Relaxed structures: K2HfF4Cl2

In K2HfF4Cl2, a fraction x of the Cl atoms was replaced by Br. Every composition used one cell of 9 atoms with 2 of these sites, and the atoms and the lattice relaxed.

K2HfF4Cl2 (C2/m), relaxed in PBEsol (our DFT code):
{"group": "C2/m", "cell": {"a": 12.045, "b": 6.003, "c": 5.115, "beta": 94.49}, "sites": [["Cl", "4i", 0.1886, 0, 0.8309], ["F", "8j", 0.048, 0.2401, 0.2508], ["Hf", "2a", 0, 0, 0], ["K", "4i", 0.136, 0.5, 0.6426]]}

K2HfF4Cl2 (C2/m), relaxed in vdW-DF3-opt1 (Quantum ESPRESSO):
{"group": "C2/m", "cell": {"a": 11.689, "b": 5.992, "c": 5.0, "beta": 94.36}, "sites": [["Cl", "4i", 0.192, 0, 0.8146], ["F", "8j", 0.0526, 0.2415, 0.252], ["Hf", "2a", 0, 0, 0], ["K", "4i", 0.1373, 0.5, 0.6554]]}

K2HfF4Cl2 (C2/m), relaxed in r2SCAN+SOC (our DFT code):
{"group": "C2/m", "cell": {"a": 12.015, "b": 6.042, "c": 5.078, "beta": 94.13}, "sites": [["Cl", "4i", 0.189, 0, 0.8233], ["F", "8j", 0.0488, 0.2394, 0.2502], ["Hf", "2a", 0, 0, 0], ["K", "4i", 0.1352, 0.5, 0.6456]]}

K2HfF4BrCl (Cm), relaxed in vdW-DF3-opt1 (Quantum ESPRESSO):
{"group": "Cm", "cell": {"a": 12.113, "b": 6.03, "c": 5.041, "beta": 94.02}, "sites": [["Br", "2a", 0.3031, 0.5, 0.1825], ["Cl", "2a", 0.1896, 0, 0.8161], ["F", "4b", 0.0499, 0.2395, 0.2507], ["F", "4b", 0.4532, 0.2589, 0.7488], ["Hf", "2a", 0.004, 0, 0.9965], ["K", "2a", 0.1302, 0.5, 0.6493], ["K", "2a", 0.3668, 0, 0.3567]]}

K2HfF4BrCl (Cm), relaxed in r2SCAN+SOC (our DFT code):
{"group": "Cm", "cell": {"a": 12.521, "b": 6.066, "c": 5.129, "beta": 93.44}, "sites": [["Br", "2a", 0.3063, 0.5, 0.1729], ["Cl", "2a", 0.1851, 0, 0.823], ["F", "4b", 0.0454, 0.2376, 0.2485], ["F", "4b", 0.4575, 0.2605, 0.7512], ["Hf", "2a", 0.0038, 0, 0.9967], ["K", "2a", 0.1289, 0.5, 0.6369], ["K", "2a", 0.3701, 0, 0.3711]]}

K2HfF4Br2 (C2/m), relaxed in PBEsol (our DFT code):
{"group": "C2/m", "cell": {"a": 15.847, "b": 5.691, "c": 5.558, "beta": 106.86}, "sites": [["Br", "4i", 0.1681, 0, 0.2713], ["F", "8j", 0.0236, 0.2472, 0.7771], ["Hf", "2a", 0, 0, 0], ["K", "4i", 0.1118, 0.5, 0.5332]]}

K2HfF4Br2 (C2/m), relaxed in r2SCAN+SOC (our DFT code):
{"group": "C2/m", "cell": {"a": 15.818, "b": 5.684, "c": 5.543, "beta": 105.14}, "sites": [["Br", "4i", 0.1689, 0, 0.2483], ["F", "8j", 0.0215, 0.2475, 0.7719], ["Hf", "2a", 0, 0, 0], ["K", "4i", 0.1121, 0.5, 0.5282]]}
